Relaxed structures: Ga2MoO6

In Ga2MoO6, one Ga atom in 8 was replaced by Si, Cd or Hg. All runs used one cell of 36 atoms, in which the atoms and the lattice relaxed.

Ga2MoO6 (P42/mnm), relaxed in PBE:
{"group": "P4_2/mnm", "cell": {"a": 4.643, "c": 8.942}, "sites": [["Ga", "4e", 0, 0, 0.1631], ["Mo", "2b", 0, 0, 0.5], ["O", "4g", 0.202, 0.798, 0], ["O", "8j", 0.1947, 0.8053, 0.3404]]}

Si substituting for Ga in Ga2MoO6 (P42/mnm), 1 in 8, spin-polarized, relaxed in PBE:
36
Lattice="-4.6051 4.6051 0 -4.5889 -4.5889 0 4.597 -0.0081 8.9359" pbc="T T T"
Mo -2.294 -2.294 0.009
O -3.658 -0.93 0.02
O -5.535 0.947 0.02
O -0.922 0.922 0.034
O -3.683 3.683 0.034
O -5.988 -1.383 1.434
O -3.206 1.399 1.434
Ga -4.597 0.008 1.483
Ga 0 0 1.485
O -3.136 -3.136 1.636
O -1.453 -1.453 1.636
Si -2.294 -2.294 2.98
O -0.909 0.909 3.035
Ga -2.303 2.303 2.994
O -3.696 3.696 3.035
O -3.636 -0.953 3.057
O -5.558 0.969 3.057
O -3.165 -3.165 4.308
O -1.424 -1.424 4.308
Mo 0 0 4.424
Mo -4.597 0.008 4.46
O -3.231 1.374 4.451
O -1.374 3.231 4.451
O -0.888 -3.701 5.894
Ga -2.294 -2.294 5.886
O -3.701 -0.888 5.894
O 0.883 -0.883 5.87
O -0.883 0.883 5.87
Ga -2.303 2.303 5.93
O -1.403 -1.403 7.48
Ga -4.597 0.008 7.483
Ga 0 0 7.475
O -3.198 1.407 7.496
O 1.403 1.403 7.48
O -1.407 3.198 7.496
Mo -2.294 -2.294 8.933

Cd substituting for Ga in Ga2MoO6 (P42/mnm), 1 in 8, spin-polarized, relaxed in PBE:
36
Lattice="-4.743 4.743 -0.0443 -4.6436 -4.6436 0 4.7362 -0.0926 9.1496" pbc="T T T"
O -5.684 1.033 0.002
Mo -2.533 2.526 0.008
O -3.317 -3.277 1.219
O -1.374 -1.334 1.219
Ga -0.238 0.231 1.344
O -6.129 -1.394 1.443
O -3.256 1.478 1.443
Ga -4.781 0.13 1.462
O -0.822 0.815 3.037
Cd -2.281 -2.369 3.091
O -3.829 -0.821 3.061
O -5.528 0.877 3.108
Ga -2.19 2.183 3.085
O -3.702 3.695 3.263
Mo 0.196 -0.203 4.619
Mo -4.581 -0.069 4.552
O -3.192 1.333 4.559
O -1.34 3.185 4.559
O -3.368 -3.304 4.823
O -1.346 -1.283 4.823
O -0.872 -3.779 5.963
O -3.787 -0.864 6.05
Ga -2.27 2.263 6.046
O 0.98 -0.987 6.086
O -0.874 0.867 6.134
Ga -2.262 -2.389 6.159
Ga -4.789 0.138 7.532
O -3.239 1.45 7.583
O -1.457 3.232 7.583
O -1.42 -1.422 7.725
Ga -0.038 0.031 7.7
O 1.415 1.413 7.725
O -0.945 -3.706 9.005
Mo 2.329 -2.336 9.132
O 0.968 -0.975 9.135
O 0.905 3.731 9.11

Hg substituting for Ga in Ga2MoO6 (P42/mnm), 1 in 8, spin-polarized, relaxed in PBE:
36
Lattice="-4.6745 4.6745 0 -4.6736 -4.6736 0 4.6741 -0.0005 9.1072" pbc="T T T"
Mo -2.337 2.337 0.031
O -3.316 -3.316 1.194
O -1.357 -1.357 1.194
Ga -4.674 0 1.443
O -6.115 -1.441 1.451
Ga 0 0 1.492
O -3.233 1.442 1.451
Hg -2.337 -2.337 3.069
O -3.845 -0.828 3.068
O -5.503 0.829 3.068
O -0.889 0.889 3.105
Ga -2.337 2.337 3.09
O -3.786 3.786 3.105
Mo -4.674 0 4.636
Mo 0 0 4.613
O -3.284 1.39 4.555
O -1.39 3.284 4.555
O -3.336 -3.336 4.804
O -1.337 -1.337 4.804
O -0.918 -3.755 5.992
O -3.755 -0.918 5.992
O 0.925 -0.925 6.025
O -0.925 0.925 6.025
Ga -2.337 2.337 6.028
Ga -2.337 -2.337 6.16
Ga 0 0 7.624
O -3.24 1.434 7.576
O -1.434 3.24 7.576
O -1.422 -1.422 7.693
Ga -4.674 0 7.654
O 1.422 1.422 7.693
O -0.954 -3.719 9.075
O -3.719 -0.954 9.075
O 0.94 -0.94 9.088
O -0.94 0.94 9.088
Mo -2.337 2.337 9.05
